Relaxed structures: Mg2RuCu

Biaxial strain was applied to Mg2RuCu in the (110) plane. Positive strain is tensile. Indices refer to the conventional cell of the ordered crystal (P4/mmm). On the tetragonal axes of the simpler crystal in which Cu and Ru aren't told apart, (110) is of the type {100}. The atoms and the rest of the lattice relaxed, so that the only stress is the imposed one.

Mg2RuCu (P4/mmm), relaxed in r2SCAN (our DFT code):
{"group": "P4/mmm", "cell": {"a": 4.164, "c": 3.423}, "sites": [["Cu", "1c", 0.5, 0.5, 0], ["Mg", "2e", 0, 0.5, 0.5], ["Ru", "1a", 0, 0, 0]]}

Mg2RuCu (P4/mmm), relaxed in PBEsol (VASP):
{"group": "P4/mmm", "cell": {"a": 4.144, "c": 3.429}, "sites": [["Cu", "1c", 0.5, 0.5, 0], ["Mg", "2e", 0, 0.5, 0.5], ["Ru", "1a", 0, 0, 0]]}

Mg2RuCu (P4/mmm), relaxed in LDA (GPAW):
{"group": "P4/mmm", "cell": {"a": 4.087, "c": 3.391}, "sites": [["Cu", "1c", 0.5, 0.5, 0], ["Mg", "2e", 0, 0.5, 0.5], ["Ru", "1a", 0, 0, 0]]}

Mg2RuCu (P4/mmm), relaxed in r2SCAN-L (VASP):
{"group": "P4/mmm", "cell": {"a": 4.173, "c": 3.429}, "sites": [["Cu", "1c", 0.5, 0.5, 0], ["Mg", "2e", 0, 0.5, 0.5], ["Ru", "1a", 0, 0, 0]]}

Mg2RuCu (P4/mmm), relaxed in HISS (our DFT code):
{"group": "P4/mmm", "cell": {"a": 4.18, "c": 3.392}, "sites": [["Cu", "1c", 0.5, 0.5, 0], ["Mg", "2e", 0, 0.5, 0.5], ["Ru", "1a", 0, 0, 0]]}

Mg2RuCu (P4/mmm), relaxed in HSE06 (our DFT code):
{"group": "P4/mmm", "cell": {"a": 4.183, "c": 3.41}, "sites": [["Cu", "1c", 0.5, 0.5, 0], ["Mg", "2e", 0, 0.5, 0.5], ["Ru", "1a", 0, 0, 0]]}

Mg2RuCu (P4/mmm), relaxed in optB88-vdW (CP2K):
{"group": "P4/mmm", "cell": {"a": 4.223, "c": 3.47}, "sites": [["Cu", "1c", 0.5, 0.5, 0], ["Mg", "2e", 0, 0.5, 0.5], ["Ru", "1a", 0, 0, 0]]}

Mg2RuCu (P4/mmm), +1% biaxial strain in the (110) plane, relaxed in r2SCAN (our DFT code):
{"group": "Cmmm", "cell": {"a": 5.841, "b": 5.947, "c": 3.457}, "sites": [["Cu", "2b", 0, 0.5, 0], ["Mg", "4f", 0.25, 0.25, 0.5], ["Ru", "2a", 0, 0, 0]]}

Mg2RuCu (P4/mmm), +1% biaxial strain in the (110) plane, relaxed in PBEsol (VASP):
{"group": "Cmmm", "cell": {"a": 5.811, "b": 5.919, "c": 3.464}, "sites": [["Cu", "2b", 0, 0.5, 0], ["Mg", "4f", 0.25, 0.25, 0.5], ["Ru", "2a", 0, 0, 0]]}

Mg2RuCu (P4/mmm), +1% biaxial strain in the (110) plane, relaxed in r2SCAN-L (VASP):
{"group": "Cmmm", "cell": {"a": 5.854, "b": 5.961, "c": 3.464}, "sites": [["Cu", "2b", 0, 0.5, 0], ["Mg", "4f", 0.25, 0.25, 0.5], ["Ru", "2a", 0, 0, 0]]}

Mg2RuCu (P4/mmm), +1% biaxial strain in the (110) plane, relaxed in HISS (our DFT code):
{"group": "Cmmm", "cell": {"a": 5.865, "b": 5.971, "c": 3.426}, "sites": [["Cu", "2b", 0, 0.5, 0], ["Mg", "4f", 0.25, 0.25, 0.5], ["Ru", "2a", 0, 0, 0]]}

Mg2RuCu (P4/mmm), +1% biaxial strain in the (110) plane, relaxed in HSE06 (our DFT code):
{"group": "Cmmm", "cell": {"a": 5.868, "b": 5.975, "c": 3.445}, "sites": [["Cu", "2b", 0, 0.5, 0], ["Mg", "4f", 0.25, 0.25, 0.5], ["Ru", "2a", 0, 0, 0]]}

Mg2RuCu (P4/mmm), +2% biaxial strain in the (110) plane, relaxed in r2SCAN (our DFT code):
{"group": "Cmmm", "cell": {"a": 5.798, "b": 6.006, "c": 3.491}, "sites": [["Cu", "2b", 0, 0.5, 0], ["Mg", "4f", 0.25, 0.25, 0.5], ["Ru", "2a", 0, 0, 0]]}

Mg2RuCu (P4/mmm), +2% biaxial strain in the (110) plane, relaxed in PBEsol (VASP):
{"group": "Cmmm", "cell": {"a": 5.766, "b": 5.978, "c": 3.498}, "sites": [["Cu", "2b", 0, 0.5, 0], ["Mg", "4f", 0.25, 0.25, 0.5], ["Ru", "2a", 0, 0, 0]]}

Mg2RuCu (P4/mmm), +2% biaxial strain in the (110) plane, relaxed in r2SCAN-L (VASP):
{"group": "Cmmm", "cell": {"a": 5.807, "b": 6.02, "c": 3.498}, "sites": [["Cu", "2b", 0, 0.5, 0], ["Mg", "4f", 0.25, 0.25, 0.5], ["Ru", "2a", 0, 0, 0]]}

Mg2RuCu (P4/mmm), +2% biaxial strain in the (110) plane, relaxed in HISS (our DFT code):
{"group": "Cmmm", "cell": {"a": 5.823, "b": 6.03, "c": 3.46}, "sites": [["Cu", "2b", 0, 0.5, 0], ["Mg", "4f", 0.25, 0.25, 0.5], ["Ru", "2a", 0, 0, 0]]}

Mg2RuCu (P4/mmm), +2% biaxial strain in the (110) plane, relaxed in HSE06 (our DFT code):
{"group": "Cmmm", "cell": {"a": 5.825, "b": 6.034, "c": 3.479}, "sites": [["Cu", "2b", 0, 0.5, 0], ["Mg", "4f", 0.25, 0.25, 0.5], ["Ru", "2a", 0, 0, 0]]}

Mg2RuCu (P4/mmm), +3% biaxial strain in the (110) plane, relaxed in r2SCAN (our DFT code):
{"group": "Cmmm", "cell": {"a": 5.759, "b": 6.065, "c": 3.525}, "sites": [["Cu", "2b", 0, 0.5, 0], ["Mg", "4f", 0.25, 0.25, 0.5], ["Ru", "2a", 0, 0, 0]]}

Mg2RuCu (P4/mmm), +3% biaxial strain in the (110) plane, relaxed in PBEsol (VASP):
{"group": "Cmmm", "cell": {"a": 5.726, "b": 6.036, "c": 3.532}, "sites": [["Cu", "2b", 0, 0.5, 0], ["Mg", "4f", 0.25, 0.25, 0.5], ["Ru", "2a", 0, 0, 0]]}

Mg2RuCu (P4/mmm), +3% biaxial strain in the (110) plane, relaxed in LDA (GPAW):
{"group": "Cmmm", "cell": {"a": 5.644, "b": 5.953, "c": 3.492}, "sites": [["Cu", "2b", 0, 0.5, 0], ["Mg", "4f", 0.25, 0.25, 0.5], ["Ru", "2a", 0, 0, 0]]}

Mg2RuCu (P4/mmm), +3% biaxial strain in the (110) plane, relaxed in r2SCAN-L (VASP):
{"group": "Cmmm", "cell": {"a": 5.767, "b": 6.079, "c": 3.532}, "sites": [["Cu", "2b", 0, 0.5, 0], ["Mg", "4f", 0.25, 0.25, 0.5], ["Ru", "2a", 0, 0, 0]]}

Mg2RuCu (P4/mmm), +3% biaxial strain in the (110) plane, relaxed in HISS (our DFT code):
{"group": "Cmmm", "cell": {"a": 5.785, "b": 6.089, "c": 3.494}, "sites": [["Cu", "2b", 0, 0.5, 0], ["Mg", "4f", 0.25, 0.25, 0.5], ["Ru", "2a", 0, 0, 0]]}

Mg2RuCu (P4/mmm), +3% biaxial strain in the (110) plane, relaxed in HSE06 (our DFT code):
{"group": "Cmmm", "cell": {"a": 5.786, "b": 6.094, "c": 3.513}, "sites": [["Cu", "2b", 0, 0.5, 0], ["Mg", "4f", 0.25, 0.25, 0.5], ["Ru", "2a", 0, 0, 0]]}

Mg2RuCu (P4/mmm), +3% biaxial strain in the (110) plane, relaxed in optB88-vdW (CP2K):
{"group": "Cmmm", "cell": {"a": 5.837, "b": 6.152, "c": 3.574}, "sites": [["Cu", "2b", 0, 0.5, 0], ["Mg", "4f", 0.25, 0.25, 0.5], ["Ru", "2a", 0, 0, 0]]}

Mg2RuCu (P4/mmm), +3% biaxial strain in the (110) plane, other dimensions held, relaxed in r2SCAN (our DFT code):
{"group": "Cmmm", "cell": {"a": 5.888, "b": 6.065, "c": 3.525}, "sites": [["Cu", "2b", 0, 0.5, 0], ["Mg", "4f", 0.25, 0.25, 0.5], ["Ru", "2a", 0, 0, 0]]}

Mg2RuCu (P4/mmm), +3% biaxial strain in the (110) plane, other dimensions held, relaxed in PBEsol (VASP):
{"group": "Cmmm", "cell": {"a": 5.86, "b": 6.036, "c": 3.532}, "sites": [["Cu", "2b", 0, 0.5, 0], ["Mg", "4f", 0.25, 0.25, 0.5], ["Ru", "2a", 0, 0, 0]]}

Mg2RuCu (P4/mmm), +3% biaxial strain in the (110) plane, other dimensions held, relaxed in r2SCAN-L (VASP):
{"group": "Cmmm", "cell": {"a": 5.902, "b": 6.079, "c": 3.532}, "sites": [["Cu", "2b", 0, 0.5, 0], ["Mg", "4f", 0.25, 0.25, 0.5], ["Ru", "2a", 0, 0, 0]]}

Mg2RuCu (P4/mmm), +3% biaxial strain in the (110) plane, other dimensions held, relaxed in HISS (our DFT code):
{"group": "Cmmm", "cell": {"a": 5.912, "b": 6.089, "c": 3.494}, "sites": [["Cu", "2b", 0, 0.5, 0], ["Mg", "4f", 0.25, 0.25, 0.5], ["Ru", "2a", 0, 0, 0]]}

Mg2RuCu (P4/mmm), +3% biaxial strain in the (110) plane, other dimensions held, relaxed in HSE06 (our DFT code):
{"group": "Cmmm", "cell": {"a": 5.916, "b": 6.094, "c": 3.513}, "sites": [["Cu", "2b", 0, 0.5, 0], ["Mg", "4f", 0.25, 0.25, 0.5], ["Ru", "2a", 0, 0, 0]]}
